Crystal record: SnGeB4O6F4 (Cm)

This crystal was built from SnB2O3F2 (P31m) by replacing 50% of the Sn by Ge in an ordered pattern.

The geometry is from r2SCAN+rVV10 (VASP, 520 eV cutoff) under symmetry constraints. Single-point runs followed with the hybrid HSE06 (VASP). Values from rev-vdW-DF2 (VASP) follow a separate relaxation.

Computing times, on virtual CPUs of a shared Intel Xeon server
Method | k-points | One run
r2SCAN+rVV10 (VASP) | 6×6×6 | 4.4 min on 12 CPUs
rev-vdW-DF2 (VASP) | 6×6×6 | 3.4 min on 12 CPUs
mBJ (VASP) | 6×6×6 | 5 min on 2 CPUs
TASK (VASP) | 6×6×6 | 5.9 min on 4 CPUs
HSE06 (VASP) | 3×3×3 | 4 min on 16 CPUs
RPA@r2SCAN (VASP) | n/a | 2 h on 16 CPUs
One run is the wall time to compute the 16-atom cell from scratch, at fixed geometry with those k-points, plus any analysis of its bands, orbitals and charges, which differs between methods. The RPA's time for a cell covers about twenty starts of its program, on the primitive cell and several k-meshes, which count as one run.

data_SnGeB4O6F4
_symmetry_space_group_name_H-M 'Cm'
_symmetry_Int_Tables_number 8
_cell_length_a 10.233
_cell_length_b 7.715
_cell_length_c 4.456
_cell_angle_alpha 90
_cell_angle_beta 115.81
_cell_angle_gamma 90
loop_
_atom_site_label
_atom_site_fract_x
_atom_site_fract_y
_atom_site_fract_z
B1 0.2129 0.3344 0.2102
B2 0.2127 0.1676 0.7151
O1 0.1618 0 0.7857
O2 0.6584 0 0.2701
O3 0.1602 0.1887 0.3509
O4 0.1597 0.3067 0.8512
F1 0.3668 0.334 0.3672
F2 0.3676 0.1676 0.8669
Ge1 0.0309 0 0.0313
Sn1 0.4974 0 0.498

Sn has 3 O at 2.28 Å; Ge has 3 O at 2.06 to 2.07 Å; B has 1 F at 1.42 to 1.43 and 3 O at 1.45 to 1.50 Å.

Property | Method and value
Band gap (eV) | r2SCAN+rVV10 gives 5.16, HSE06 gives 6.04, rev-vdW-DF2 gives 4.73
Formation energy (eV/atom) | r2SCAN+rVV10 gives −2.537, rev-vdW-DF2 gives −2.464
Volume per atom (Å³) | r2SCAN+rVV10 gives 9.90, rev-vdW-DF2 gives 10.17
Harmonic-mean hole mass (m_e) | r2SCAN+rVV10 gives 1.92

In r2SCAN+rVV10 the gap is indirect; the valence edge is mainly Sn s and O p; the conduction edge is mainly Ge p and Sn p.

The RPA's numerical error is about 5 meV per atom in a crystal with a clear gap and 15 in one without, or at times three times that, so it doesn't resolve smaller differences. In RPA@r2SCAN (VASP), at the r2SCAN+rVV10 geometry, this crystal's formation energy from the elements is −2.463 eV/atom, and its energy of mixing from SnB2O3F2 and GeB2O3F2 in the P31m structure is 1.1 meV/atom.